Hg2GeSiAs4 (Fmm2)

This crystal was modelled from Hg2SnSiAs4 (I-4) by rearranging the Si and Hg atoms into a pattern of space group I-42m, then replacing Sn by Ge.

Method
r2SCAN: meta-GGA DFT (VASP), gave the structure
HSE06: hybrid DFT (VASP), at the r2SCAN geometry
PET-OMat-S: machine-learned potential, relaxed for itself
MVS: meta-GGA DFT (VASP), at the r2SCAN geometry

Computing times, on virtual CPUs of a shared Intel Xeon server
Method | k-points | One run
r2SCAN (VASP) | 7×7×7 | 4.9 min on 2 CPUs
MVS (VASP) | 7×7×7 | 4.6 min on 2 CPUs
HSE06 (VASP) | 6×6×6 | 19 min on 16 CPUs
PET-OMat-S | n/a | under 1 s on 1 CPU
One run is the wall time to compute the 8-atom cell from scratch, at fixed geometry with those k-points, plus any analysis of its bands, orbitals and charges, which differs between methods. HSE06 (VASP) takes its exact exchange from every second k-point along each axis.

To within 0.02 Å, the relaxed crystal has the higher symmetry I-42m. In a test of crystals so near a higher symmetry, about one in twenty had stopped over 1 meV per atom short of its minimum. HSE06 tends to make a metal's bands too wide and its moments too large, so a GGA is often nearer to measurement. MVS is the meta-GGA “made very simple”, a forerunner of SCAN. The density of states is a broadened average over interpolated bands, and can be 20% or more from the value at the Fermi level itself.

Structure
Orthorhombic, Fmm2 (No. 42), with a = 8.066 Å, b = 8.068 Å, c = 12.275 Å
Hg 8b (1/4, 1/4, 1/4)
As 8d (0.258, 0, 0.3860), 8c (0, 0.242, 0.1140)
Ge 4a (0, 0, 1/2)
Si 4a (0, 0, 0)

Stability
At 0 K, PET-OMat-S finds a vibration that is very soft or unstable. In r2SCAN it is unstable against its elements.

Properties
Property | Method and value
Formation energy (eV/atom) | r2SCAN gives 0.053, PET-OMat-S gives 0.084
Volume per atom (Å³) | r2SCAN gives 24.96, PET-OMat-S gives 26.11
Bulk modulus (GPa) | PET-OMat-S gives 54
Density of states at E_F (states/eV per atom) | r2SCAN gives 0.17, HSE06 gives 0.06, MVS gives 0.03

It has no band gap in r2SCAN. It has none in HSE06 either.